Orthorhombic Ba2YGaS5 from first principles

Ba2YGaS5 was modelled from Ba2YGaTe5 (Cmc21) by replacing Te by S.

We optimised the atoms and lattice with plane-wave r2SCAN in VASP, keeping the symmetry. We then ran the hybrid HSE06@PBE (GPAW) on the result. For comparison we relaxed it with PBEsol (VASP) and the machine-learned potential PET-MAD-S 1.6.

Computing times, on virtual CPUs of a shared server
Method | k-points | One run
r2SCAN (VASP) | 6×6×2 | not given
r2SCAN (GPAW) | 6×6×2 | 51 min on 8 CPUs
PBEsol (VASP) | 6×6×2 | not given
GLLB-SC (GPAW) | 6×6×2 | 10 min on 2 CPUs
HSE06@PBE (GPAW) | 3×3×1 | 4.7 min on 4 CPUs
PET-MAD-S 1.6 | n/a | under 1 s on 1 CPU
One run is the wall time to compute the 18-atom cell from scratch, at fixed geometry with those k-points, plus any analysis of its bands, orbitals and charges, which differs between methods.

The formation energy's elemental references include the S8 molecule.

Orthorhombic, Cmc21 (No. 36), with a = 4.042 Å, b = 18.184 Å, c = 12.968 Å
Ga 4a (0, 0.5580, 0.4224)
Y 4a (0, 0.2038, 0.5231)
S 4a (0, 0.6524, 0.0036), 4a (0, 0.2965, 0.1613), 4a (0, 0.6817, 0.3748), 4a (0, 0.4989, 0.2727), 4a (0, 0.0440, 0.5194)
Ba 4a (0, 0.1290, 0.8225), 4a (0, 0.1190, 0.1799)

Y has 6 S at 2.63 to 2.90 Å; Ga has 4 S at 2.22 to 2.39 Å.

At 0 K, PET-MAD-S 1.6 finds no imaginary vibration in a supercell of 72 atoms.

Property | r2SCAN | HSE06@PBE | PBEsol | PET-MAD-S 1.6
Band gap (eV) | 2.07 | 2.65 | 1.57 | n/a
Formation energy (eV/atom) | −2.058 | n/a | −1.816 | −2.096
Volume per atom (Å³) | 26.47 | n/a | 25.29 | 26.60
Bulk modulus (GPa) | n/a | n/a | n/a | 43
Harmonic-mean electron mass (m_e) | 0.352 | n/a | 0.312 | n/a
Harmonic-mean hole mass (m_e) | 0.71 | n/a | 0.59 | n/a

In r2SCAN the gap is direct; the valence edge is mainly S p.